Relaxed structures: Sr2Cu

Films of Sr2Cu were cut with (100), (110) or (101) faces. Each has the bulk's composition, and bare surfaces. The in-plane lattice was held at the bulk's, and all atoms relaxed.

Sr2Cu (I4/mmm), relaxed in r2SCAN:
{"group": "I4/mmm", "cell": {"a": 3.856, "c": 14.165}, "sites": [["Cu", "2a", 0, 0, 0], ["Sr", "4e", 0, 0, 0.3721]]}

Sr2Cu (I4/mmm), relaxed in PBEsol:
{"group": "I4/mmm", "cell": {"a": 3.789, "c": 13.839}, "sites": [["Cu", "2a", 0, 0, 0], ["Sr", "4e", 0, 0, 0.3709]]}

Sr2Cu (I4/mmm), relaxed in r2SCAN+D3(BJ):
{"group": "I4/mmm", "cell": {"a": 3.821, "c": 14.017}, "sites": [["Cu", "2a", 0, 0, 0], ["Sr", "4e", 0, 0, 0.3715]]}

The (100) surface of Sr2Cu (I4/mmm), 9.5 Å film, relaxed in r2SCAN:
15
Lattice="14.1642 0 0 0 3.856 0 0 0 20.5795" pbc="T T F"
Sr 1.863 1.928 6.459
Sr 12.301 1.928 6.459
Cu 7.082 1.928 6.899
Cu 0 0 8.184
Sr 5.215 0 8.385
Sr 8.949 0 8.385
Sr 1.778 1.928 10.29
Cu 7.082 1.928 10.29
Sr 12.386 1.928 10.29
Sr 5.215 0 12.194
Sr 8.949 0 12.194
Cu 0 0 12.396
Cu 7.082 1.928 13.68
Sr 1.863 1.928 14.12
Sr 12.301 1.928 14.12

The (100) surface of Sr2Cu (I4/mmm), 9.5 Å film, relaxed in PBEsol:
15
Lattice="13.8392 0 0 0 3.7892 0 0 0 20.5795" pbc="T T F"
Sr 1.839 1.895 6.508
Sr 12 1.895 6.508
Cu 6.92 1.895 6.97
Cu 0 0 8.225
Sr 5.075 0 8.414
Sr 8.764 0 8.414
Sr 1.752 1.895 10.29
Cu 6.92 1.895 10.29
Sr 12.088 1.895 10.29
Sr 5.075 0 12.165
Sr 8.764 0 12.165
Cu 0 0 12.354
Cu 6.92 1.895 13.61
Sr 1.839 1.895 14.072
Sr 12 1.895 14.072

The (100) surface of Sr2Cu (I4/mmm), 9.5 Å film, relaxed in r2SCAN+D3(BJ):
15
Lattice="14.0183 0 0 0 3.821 0 0 0 20.5795" pbc="T T F"
Sr 1.857 1.911 6.462
Sr 12.161 1.911 6.462
Cu 7.009 1.911 6.867
Cu 0 0 8.196
Sr 5.159 0 8.393
Sr 8.859 0 8.393
Sr 1.767 1.911 10.29
Cu 7.009 1.911 10.29
Sr 12.251 1.911 10.29
Sr 5.159 0 12.186
Sr 8.859 0 12.186
Cu 0 0 12.383
Cu 7.009 1.911 13.713
Sr 1.857 1.911 14.117
Sr 12.161 1.911 14.117

The (110) surface of Sr2Cu (I4/mmm), 8.0 Å film, relaxed in r2SCAN:
9
Lattice="7.5888 0.0156 0 -1.9697 5.085 0 0 0 18.3595" pbc="T T F"
Sr 1.733 0.671 6.452
Sr 3.887 4.429 6.452
Cu -0.985 2.543 6.747
Cu 0 0 9.18
Sr 4.859 1.882 9.18
Sr 0.76 3.218 9.18
Cu -0.985 2.543 11.613
Sr 1.733 0.671 11.908
Sr 3.887 4.429 11.908

The (110) surface of Sr2Cu (I4/mmm), 8.0 Å film, relaxed in PBEsol:
9
Lattice="7.4202 0.0009 0 -1.9356 4.997 0 0 0 18.3595" pbc="T T F"
Sr 1.702 0.659 6.476
Sr 3.783 4.339 6.476
Cu -0.968 2.498 6.784
Cu 0 0 9.18
Sr 4.727 1.831 9.18
Sr 0.758 3.167 9.18
Cu -0.968 2.498 11.576
Sr 1.702 0.659 11.884
Sr 3.783 4.339 11.884

The (110) surface of Sr2Cu (I4/mmm), 8.0 Å film, relaxed in r2SCAN+D3(BJ):
9
Lattice="7.5119 0.0123 0 -1.9518 5.0389 0 0 0 18.3595" pbc="T T F"
Sr 1.72 0.666 6.435
Sr 3.84 4.385 6.435
Cu -0.976 2.519 6.749
Cu 0 0 9.18
Sr 4.8 1.859 9.18
Sr 0.76 3.192 9.18
Cu -0.976 2.519 11.61
Sr 1.72 0.666 11.924
Sr 3.84 4.385 11.924

The (101) surface of Sr2Cu (I4/mmm), 11.0 Å film, relaxed in r2SCAN:
9
Lattice="7.5888 0.0106 0 -0.9849 3.7281 0 0 0 23.0221" pbc="T T F"
Sr 6.776 1.79 6.853
Sr 3.292 0.87 8.565
Cu 5.003 3.316 9.015
Sr -0.447 1.876 10.586
Cu 4.623 3.215 11.511
Sr 3.089 0.816 12.436
Cu 4.243 3.115 14.007
Sr 6.939 1.833 14.457
Sr 3.455 0.913 16.17

The (101) surface of Sr2Cu (I4/mmm), 11.0 Å film, relaxed in PBEsol:
9
Lattice="7.4202 0.0006 0 -0.9678 3.6635 0 0 0 23.0221" pbc="T T F"
Sr 6.658 1.759 6.885
Sr 3.245 0.857 8.65
Cu 4.952 3.268 9.007
Sr -0.395 1.855 10.573
Cu 4.516 3.153 11.511
Sr 2.975 0.786 12.449
Cu 4.081 3.038 14.015
Sr 6.755 1.784 14.372
Sr 3.342 0.883 16.138

The (101) surface of Sr2Cu (I4/mmm), 11.0 Å film, relaxed in r2SCAN+D3(BJ):
9
Lattice="7.5119 0.0084 0 -0.9759 3.6943 0 0 0 23.0221" pbc="T T F"
Sr 6.717 1.775 6.857
Sr 3.254 0.86 8.581
Cu 4.962 3.287 9.019
Sr -0.428 1.863 10.589
Cu 4.575 3.185 11.511
Sr 3.043 0.804 12.433
Cu 4.188 3.082 14.003
Sr 6.873 1.816 14.441
Sr 3.409 0.901 16.165
